Relaxed structures: TaCuAl6

One point defect at a time was put into TaCuAl6: Al vacancy (next to 8 Al and 4 Cu); Cu vacancy; Al-on-Ta antisite. The perfect cell has 32 atoms. Its lattice was held, and the atoms relaxed.

TaCuAl6 (P4/mmm), relaxed in r2SCAN:
{"group": "P4/mmm", "cell": {"a": 3.883, "c": 8.08}, "sites": [["Al", "1b", 0, 0, 0.5], ["Al", "1c", 0.5, 0.5, 0], ["Al", "4i", 0, 0.5, 0.2581], ["Cu", "1d", 0.5, 0.5, 0.5], ["Ta", "1a", 0, 0, 0]]}

TaCuAl6 (P4/mmm), relaxed in PBEsol:
{"group": "P4/mmm", "cell": {"a": 3.88, "c": 8.092}, "sites": [["Al", "1b", 0, 0, 0.5], ["Al", "1c", 0.5, 0.5, 0], ["Al", "4i", 0, 0.5, 0.2574], ["Cu", "1d", 0.5, 0.5, 0.5], ["Ta", "1a", 0, 0, 0]]}

TaCuAl6 (P4/mmm), relaxed in r2SCAN+SOC:
{"group": "P4/mmm", "cell": {"a": 3.882, "c": 8.08}, "sites": [["Al", "1b", 0, 0, 0.5], ["Al", "1c", 0.5, 0.5, 0], ["Al", "4i", 0, 0.5, 0.2581], ["Cu", "1d", 0.5, 0.5, 0.5], ["Ta", "1a", 0, 0, 0]]}

A neutral Al vacancy (next to 8 Al and 4 Cu) in TaCuAl6 (P4/mmm), 32-atom cell, relaxed in r2SCAN:
{"group": "I4/mmm", "cell": {"a": 7.765, "c": 16.159}, "sites": [["Al", "2b", 0, 0, 0.5], ["Al", "4c", 0, 0.5, 0], ["Al", "8f", 0.25, 0.25, 0.25], ["Al", "16n", 0, 0.2473, 0.116], ["Al", "16n", 0, 0.25, 0.3781], ["Cu", "8h", 0.2431, 0.2431, 0.5], ["Ta", "4d", 0, 0.5, 0.25], ["Ta", "4e", 0, 0, 0.245]]}

A neutral Al vacancy (next to 8 Al and 4 Cu) in TaCuAl6 (P4/mmm), 32-atom cell, relaxed in PBEsol:
{"group": "I4/mmm", "cell": {"a": 7.76, "c": 16.184}, "sites": [["Al", "2b", 0, 0, 0.5], ["Al", "4c", 0, 0.5, 0], ["Al", "8f", 0.25, 0.25, 0.25], ["Al", "16n", 0, 0.2466, 0.1158], ["Al", "16n", 0, 0.2504, 0.3779], ["Cu", "8h", 0.244, 0.244, 0.5], ["Ta", "4d", 0, 0.5, 0.25], ["Ta", "4e", 0, 0, 0.2456]]}

A neutral Al vacancy (next to 8 Al and 4 Cu) in TaCuAl6 (P4/mmm), 32-atom cell, relaxed in r2SCAN+SOC:
{"group": "I4/mmm", "cell": {"a": 7.763, "c": 16.159}, "sites": [["Al", "2b", 0, 0, 0.5], ["Al", "4c", 0, 0.5, 0], ["Al", "8f", 0.25, 0.25, 0.25], ["Al", "16n", 0, 0.2473, 0.116], ["Al", "16n", 0, 0.25, 0.3782], ["Cu", "8h", 0.2433, 0.2433, 0.5], ["Ta", "4d", 0, 0.5, 0.25], ["Ta", "4e", 0, 0, 0.2451]]}

A neutral Cu vacancy in TaCuAl6 (P4/mmm), 32-atom cell, relaxed in r2SCAN:
{"group": "I4/mmm", "cell": {"a": 7.765, "c": 16.159}, "sites": [["Al", "4d", 0, 0.5, 0.25], ["Al", "4e", 0, 0, 0.2506], ["Al", "8h", 0.2472, 0.2472, 0.5], ["Al", "16n", 0, 0.2488, 0.3793], ["Al", "16n", 0, 0.2491, 0.1215], ["Cu", "2a", 0, 0, 0], ["Cu", "4c", 0, 0.5, 0], ["Ta", "8f", 0.25, 0.25, 0.25]]}

A neutral Cu vacancy in TaCuAl6 (P4/mmm), 32-atom cell, relaxed in PBEsol:
{"group": "I4/mmm", "cell": {"a": 7.76, "c": 16.184}, "sites": [["Al", "4d", 0, 0.5, 0.25], ["Al", "4e", 0, 0, 0.2502], ["Al", "8h", 0.2451, 0.2451, 0.5], ["Al", "16n", 0, 0.2487, 0.3786], ["Al", "16n", 0, 0.2492, 0.1213], ["Cu", "2a", 0, 0, 0], ["Cu", "4c", 0, 0.5, 0], ["Ta", "8f", 0.25, 0.25, 0.25]]}

A neutral Cu vacancy in TaCuAl6 (P4/mmm), 32-atom cell, relaxed in r2SCAN+SOC:
{"group": "I4/mmm", "cell": {"a": 7.763, "c": 16.159}, "sites": [["Al", "4d", 0, 0.5, 0.25], ["Al", "4e", 0, 0, 0.2506], ["Al", "8h", 0.2472, 0.2472, 0.5], ["Al", "16n", 0, 0.2488, 0.3793], ["Al", "16n", 0, 0.2491, 0.1215], ["Cu", "2a", 0, 0, 0], ["Cu", "4c", 0, 0.5, 0], ["Ta", "8f", 0.25, 0.25, 0.25]]}

A neutral Al-on-Ta antisite in TaCuAl6 (P4/mmm), 32-atom cell, relaxed in r2SCAN:
{"group": "I4/mmm", "cell": {"a": 7.765, "c": 16.159}, "sites": [["Al", "2a", 0, 0, 0], ["Al", "4d", 0, 0.5, 0.25], ["Al", "4e", 0, 0, 0.2443], ["Al", "8h", 0.2485, 0.2485, 0], ["Al", "16n", 0, 0.2474, 0.3701], ["Al", "16n", 0, 0.2499, 0.1264], ["Cu", "8f", 0.25, 0.25, 0.25], ["Ta", "2b", 0, 0, 0.5], ["Ta", "4c", 0, 0.5, 0]]}

A neutral Al-on-Ta antisite in TaCuAl6 (P4/mmm), 32-atom cell, relaxed in PBEsol:
{"group": "I4/mmm", "cell": {"a": 7.76, "c": 16.184}, "sites": [["Al", "2a", 0, 0, 0], ["Al", "4d", 0, 0.5, 0.25], ["Al", "4e", 0, 0, 0.244], ["Al", "8h", 0.249, 0.249, 0], ["Al", "16n", 0, 0.2473, 0.3703], ["Al", "16n", 0, 0.2507, 0.1264], ["Cu", "8f", 0.25, 0.25, 0.25], ["Ta", "2b", 0, 0, 0.5], ["Ta", "4c", 0, 0.5, 0]]}

A neutral Al-on-Ta antisite in TaCuAl6 (P4/mmm), 32-atom cell, relaxed in r2SCAN+SOC:
{"group": "I4/mmm", "cell": {"a": 7.763, "c": 16.159}, "sites": [["Al", "2a", 0, 0, 0], ["Al", "4d", 0, 0.5, 0.25], ["Al", "4e", 0, 0, 0.2443], ["Al", "8h", 0.2485, 0.2485, 0], ["Al", "16n", 0, 0.2474, 0.3701], ["Al", "16n", 0, 0.2499, 0.1264], ["Cu", "8f", 0.25, 0.25, 0.25], ["Ta", "2b", 0, 0, 0.5], ["Ta", "4c", 0, 0.5, 0]]}
